Crystal record: TiV (P4/nmm)

The starting structure is a calculated one from the Alexandria database (agm002028397).

How was it computed?
We optimised the atoms and lattice with plane-wave r2SCAN in our DFT code, keeping the symmetry. We then ran the hybrid HSE06 (our DFT code) on the result. For comparison we relaxed it with PBEsol (our DFT code) and the machine-learned potential MACE-MPA-0.

Computing times, on virtual CPUs of a shared AMD EPYC server
Method | k-points | One run
r2SCAN (our DFT code) | 12×12×6 | 34 s on 1 CPU
r2SCAN (VASP) | 12×12×6 | not given
PBEsol (our DFT code) | 12×12×6 | 24 s on 1 CPU
r2SCAN+D3(BJ) (our DFT code) | 12×12×6 | 21 s on 1 CPU
TM (VASP) | 12×12×6 | not given
HISS (our DFT code) | 11×11×6 | 51 s on 4 CPUs
HSE06 (our DFT code) | 11×11×6 | 46 s on 4 CPUs
MACE-MPA-0 | n/a | under 1 s on 1 CPU
One run is the wall time to compute the 4-atom cell from scratch, at fixed geometry with those k-points, plus any analysis of its bands, orbitals and charges, which differs between methods.

HSE06 tends to make a metal's bands too wide and its moments too large, so a GGA is often nearer to measurement. The density of states is a broadened average over interpolated bands, and can be 20% or more from the value at the Fermi level itself.

Where are the atoms?
The crystal is tetragonal (P4/nmm). Its primitive cell in POSCAR format:
TiV
1.0
3.0622 0 0
0 3.0622 0
0 0 6.5091
Ti V
2 2
Direct
0.5 0 0.1461
0 0.5 0.8539
0.5 0 0.5953
0 0.5 0.4047

What does the calculation predict?
Formation energy (eV/atom): r2SCAN gives 0.051, PBEsol gives 0.041, MACE-MPA-0 gives 0.040
Volume per atom (Å³): r2SCAN gives 15.26, PBEsol gives 14.76, MACE-MPA-0 gives 15.22
Bulk modulus (GPa): PBEsol gives 143, MACE-MPA-0 gives 105
Density of states at E_F (states/eV per atom): r2SCAN gives 1.50, HSE06 gives 1.09, PBEsol gives 1.59
Shear modulus (GPa): PBEsol gives 35, MACE-MPA-0 gives 17
Debye temperature from elasticity (K): PBEsol gives 345, MACE-MPA-0 gives 239
Highest phonon at Γ (cm⁻¹): PBEsol gives 256, MACE-MPA-0 gives 247

It has no band gap in r2SCAN, and the states at the Fermi level are mainly Ti d and V d. It has none in HISS or HSE06 either. The force field MEAM disagrees on the shear modulus, giving 121 GPa.

What has been measured?
A sample of this composition has been made, with a cell that fits Im-3m (Stern et al., 1981).

What is known of its stability?
At 0 K, PBEsol finds no imaginary vibration at the zone centre. In r2SCAN it is unstable against its elements.